Relaxed structures: CaIn6Sn

In CaIn6Sn, one In atom in 24 (site 1 of 2) was replaced by Mg or Cd. All runs used one cell of 32 atoms, in which the atoms and the lattice relaxed.

CaIn6Sn (P4/mmm), relaxed in r2SCAN (our DFT code):
{"group": "P4/mmm", "cell": {"a": 6.973, "c": 4.365}, "sites": [["Ca", "1a", 0, 0, 0], ["In", "2f", 0, 0.5, 0], ["In", "4k", 0.2568, 0.2568, 0.5], ["Sn", "1c", 0.5, 0.5, 0]]}

CaIn6Sn (P4/mmm), relaxed in PBEsol (our DFT code):
{"group": "P4/mmm", "cell": {"a": 6.891, "c": 4.333}, "sites": [["Ca", "1a", 0, 0, 0], ["In", "2f", 0, 0.5, 0], ["In", "4k", 0.2553, 0.2553, 0.5], ["Sn", "1c", 0.5, 0.5, 0]]}

CaIn6Sn (P4/mmm), relaxed in N12 (VASP):
{"group": "P4/mmm", "cell": {"a": 6.896, "c": 4.329}, "sites": [["Ca", "1a", 0, 0, 0], ["In", "2f", 0, 0.5, 0], ["In", "4k", 0.2551, 0.2551, 0.5], ["Sn", "1c", 0.5, 0.5, 0]]}

CaIn6Sn (P4/mmm), relaxed in r2SCAN+D3(BJ) (our DFT code):
{"group": "P4/mmm", "cell": {"a": 6.904, "c": 4.348}, "sites": [["Ca", "1a", 0, 0, 0], ["In", "2f", 0, 0.5, 0], ["In", "4k", 0.2561, 0.2561, 0.5], ["Sn", "1c", 0.5, 0.5, 0]]}

CaIn6Sn (P4/mmm), relaxed in HSE06 (our DFT code):
{"group": "P4/mmm", "cell": {"a": 7.006, "c": 4.384}, "sites": [["Ca", "1a", 0, 0, 0], ["In", "2f", 0, 0.5, 0], ["In", "4k", 0.2571, 0.2571, 0.5], ["Sn", "1c", 0.5, 0.5, 0]]}

Mg substituting for In (site 1 of 2) in CaIn6Sn (P4/mmm), 1 in 24, relaxed in r2SCAN (our DFT code):
{"group": "Fmmm", "cell": {"a": 13.574, "b": 14.212, "c": 17.513}, "sites": [["Ca", "8c", 0, 0.25, 0.25], ["Ca", "8h", 0, 0.2457, 0.5], ["In", "4b", 0, 0, 0.5], ["In", "8e", 0.25, 0.25, 0], ["In", "8f", 0.25, 0.25, 0.25], ["In", "8i", 0, 0, 0.2506], ["In", "32p", 0.1246, 0.121, 0.1247], ["In", "32p", 0.1295, 0.119, 0.3762], ["Mg", "4a", 0, 0, 0], ["Sn", "8d", 0.25, 0, 0.25], ["Sn", "8g", 0.2382, 0, 0]]}

Mg substituting for In (site 1 of 2) in CaIn6Sn (P4/mmm), 1 in 24, relaxed in PBEsol (our DFT code):
{"group": "Fmmm", "cell": {"a": 13.5, "b": 13.964, "c": 17.38}, "sites": [["Ca", "8c", 0, 0.25, 0.25], ["Ca", "8h", 0, 0.2463, 0.5], ["In", "4b", 0, 0, 0.5], ["In", "8e", 0.25, 0.25, 0], ["In", "8f", 0.25, 0.25, 0.25], ["In", "8i", 0, 0, 0.2506], ["In", "32p", 0.1249, 0.1216, 0.1243], ["In", "32p", 0.1287, 0.1211, 0.3756], ["Mg", "4a", 0, 0, 0], ["Sn", "8d", 0.25, 0, 0.25], ["Sn", "8g", 0.2435, 0, 0]]}

Mg substituting for In (site 1 of 2) in CaIn6Sn (P4/mmm), 1 in 24, relaxed in N12 (VASP):
{"group": "Fmmm", "cell": {"a": 13.514, "b": 13.95, "c": 17.383}, "sites": [["Ca", "8c", 0, 0.25, 0.25], ["Ca", "8h", 0, 0.2466, 0.5], ["In", "4b", 0, 0, 0.5], ["In", "8e", 0.25, 0.25, 0], ["In", "8f", 0.25, 0.25, 0.25], ["In", "8i", 0, 0, 0.2512], ["In", "32p", 0.1248, 0.1217, 0.1244], ["In", "32p", 0.1287, 0.1215, 0.3758], ["Mg", "4a", 0, 0, 0], ["Sn", "8d", 0.25, 0, 0.25], ["Sn", "8g", 0.2431, 0, 0]]}

Mg substituting for In (site 1 of 2) in CaIn6Sn (P4/mmm), 1 in 24, relaxed in r2SCAN+D3(BJ) (our DFT code):
{"group": "Fmmm", "cell": {"a": 13.475, "b": 14.061, "c": 17.406}, "sites": [["Ca", "8c", 0, 0.25, 0.25], ["Ca", "8h", 0, 0.2459, 0.5], ["In", "4b", 0, 0, 0.5], ["In", "8e", 0.25, 0.25, 0], ["In", "8f", 0.25, 0.25, 0.25], ["In", "8i", 0, 0, 0.2507], ["In", "32p", 0.1246, 0.1214, 0.1247], ["In", "32p", 0.1293, 0.1198, 0.3761], ["Mg", "4a", 0, 0, 0], ["Sn", "8d", 0.25, 0, 0.25], ["Sn", "8g", 0.239, 0, 0]]}

Mg substituting for In (site 1 of 2) in CaIn6Sn (P4/mmm), 1 in 24, relaxed in HSE06 (our DFT code):
{"group": "Fmmm", "cell": {"a": 13.667, "b": 14.255, "c": 17.584}, "sites": [["Ca", "8c", 0, 0.25, 0.25], ["Ca", "8h", 0, 0.2463, 0.5], ["In", "4b", 0, 0, 0.5], ["In", "8e", 0.25, 0.25, 0], ["In", "8f", 0.25, 0.25, 0.25], ["In", "8i", 0, 0, 0.2507], ["In", "32p", 0.1251, 0.1204, 0.1245], ["In", "32p", 0.1295, 0.1195, 0.3759], ["Mg", "4a", 0, 0, 0], ["Sn", "8d", 0.25, 0, 0.25], ["Sn", "8g", 0.2411, 0, 0]]}

Cd substituting for In (site 1 of 2) in CaIn6Sn (P4/mmm), 1 in 24, relaxed in r2SCAN (our DFT code):
{"group": "Fmmm", "cell": {"a": 13.659, "b": 14.09, "c": 17.57}, "sites": [["Ca", "8c", 0, 0.25, 0.25], ["Ca", "8h", 0, 0.2487, 0.5], ["Cd", "4a", 0, 0, 0], ["In", "4b", 0, 0, 0.5], ["In", "8e", 0.25, 0.25, 0], ["In", "8f", 0.25, 0.25, 0.25], ["In", "8i", 0, 0, 0.2505], ["In", "32p", 0.1259, 0.1208, 0.1248], ["In", "32p", 0.1284, 0.1202, 0.3756], ["Sn", "8d", 0.25, 0, 0.25], ["Sn", "8g", 0.2436, 0, 0]]}

Cd substituting for In (site 1 of 2) in CaIn6Sn (P4/mmm), 1 in 24, relaxed in PBEsol (our DFT code):
{"group": "Fmmm", "cell": {"a": 13.648, "b": 13.785, "c": 17.416}, "sites": [["Ca", "8c", 0, 0.25, 0.25], ["Ca", "8h", 0, 0.249, 0.5], ["Cd", "4a", 0, 0, 0], ["In", "4b", 0, 0, 0.5], ["In", "8e", 0.25, 0.25, 0], ["In", "8f", 0.25, 0.25, 0.25], ["In", "8i", 0, 0, 0.251], ["In", "32p", 0.1255, 0.1213, 0.1244], ["In", "32p", 0.1283, 0.1221, 0.3752], ["Sn", "8d", 0.25, 0, 0.25], ["Sn", "8g", 0.2465, 0, 0]]}

Cd substituting for In (site 1 of 2) in CaIn6Sn (P4/mmm), 1 in 24, relaxed in N12 (VASP):
{"group": "Fmmm", "cell": {"a": 13.629, "b": 13.813, "c": 17.43}, "sites": [["Ca", "8c", 0, 0.25, 0.25], ["Ca", "8h", 0, 0.2492, 0.5], ["Cd", "4a", 0, 0, 0], ["In", "4b", 0, 0, 0.5], ["In", "8e", 0.25, 0.25, 0], ["In", "8f", 0.25, 0.25, 0.25], ["In", "8i", 0, 0, 0.2509], ["In", "32p", 0.1258, 0.1217, 0.1246], ["In", "32p", 0.128, 0.1222, 0.3753], ["Sn", "8d", 0.25, 0, 0.25], ["Sn", "8g", 0.2467, 0, 0]]}

Cd substituting for In (site 1 of 2) in CaIn6Sn (P4/mmm), 1 in 24, relaxed in r2SCAN+D3(BJ) (our DFT code):
{"group": "Fmmm", "cell": {"a": 13.544, "b": 13.937, "c": 17.486}, "sites": [["Ca", "8c", 0, 0.25, 0.25], ["Ca", "8h", 0, 0.2488, 0.5], ["Cd", "4a", 0, 0, 0], ["In", "4b", 0, 0, 0.5], ["In", "8e", 0.25, 0.25, 0], ["In", "8f", 0.25, 0.25, 0.25], ["In", "8i", 0, 0, 0.2506], ["In", "32p", 0.1257, 0.1212, 0.1248], ["In", "32p", 0.1282, 0.1209, 0.3756], ["Sn", "8d", 0.25, 0, 0.25], ["Sn", "8g", 0.2439, 0, 0]]}

Cd substituting for In (site 1 of 2) in CaIn6Sn (P4/mmm), 1 in 24, relaxed in HSE06 (our DFT code):
{"group": "Fmmm", "cell": {"a": 13.732, "b": 14.16, "c": 17.642}, "sites": [["Ca", "8c", 0, 0.25, 0.25], ["Ca", "8h", 0, 0.2488, 0.5], ["Cd", "4a", 0, 0, 0], ["In", "4b", 0, 0, 0.5], ["In", "8e", 0.25, 0.25, 0], ["In", "8f", 0.25, 0.25, 0.25], ["In", "8i", 0, 0, 0.2506], ["In", "32p", 0.1262, 0.1205, 0.1246], ["In", "32p", 0.1286, 0.1203, 0.3754], ["Sn", "8d", 0.25, 0, 0.25], ["Sn", "8g", 0.2452, 0, 0]]}
